Computed properties of NdGdTe3 (P3m1)

NdGdTe3 was derived from LaGdS3 (P3m1; itself made from La2O3 by substitution) by replacing S by Te, then replacing La by Nd.

How was it computed?
We optimised the atoms and lattice with plane-wave PBEsol, keeping the symmetry. For comparison we relaxed it with the machine-learned potential MACE-MPA-0.

Computing times, on virtual CPUs of a shared Intel Xeon (Granite Rapids) server
Method | k-points | One run
PBEsol | 8×8×5 | 2.8 min on 2 CPUs
HSE06 | 5×5×3 | 3.9 min on 4 CPUs
MACE-MPA-0 | n/a | under 1 s on 1 CPU
One run is the wall time to compute the 5-atom cell from scratch, at fixed geometry with those k-points, plus any analysis of its bands, orbitals and charges, which differs between methods.

Spin-orbit coupling is left out of the properties listed below, though the crystal holds Te. PBEsol: Without U the 4f levels lie too near the Fermi level. Bulk NdGdTe3 was computed with parallel spins. At its relaxed geometry under PBEsol, the lower of two antiparallel starts ends about 20 meV per magnetic atom lower, so the moment, gap and stability given are not the ground state's.

Where are the atoms?
The crystal is trigonal (P3m1). Its primitive cell in fractional coordinates:
a, b, c = 4.917, 4.917, 7.876 Å; α, β, γ = 90°, 90°, 120°
Te 0 0 0.3663
Te 0.6667 0.3333 0.6462
Te 0.3333 0.6667 0.9982
Nd 0.6667 0.3333 0.219
Gd 0 0 0.7704

What does the calculation predict?
Property | PBEsol | MACE-MPA-0
Band gap (eV) | 0.10 | n/a
Formation energy (eV/atom) | −1.293 | −1.338
Spin moment per atom (μB) | 2.00 | n/a
Volume per atom (Å³) | 32.98 | 35.26
Bulk modulus (GPa) | n/a | 38

The PBEsol gap is so narrow that the bands may be crossed or inverted. r2SCAN in a DFT program has no result, as it didn't converge within the allowed steps.

What is known of its stability?
At 0 K, MACE-MPA-0 finds no imaginary vibration in a supercell of 40 atoms.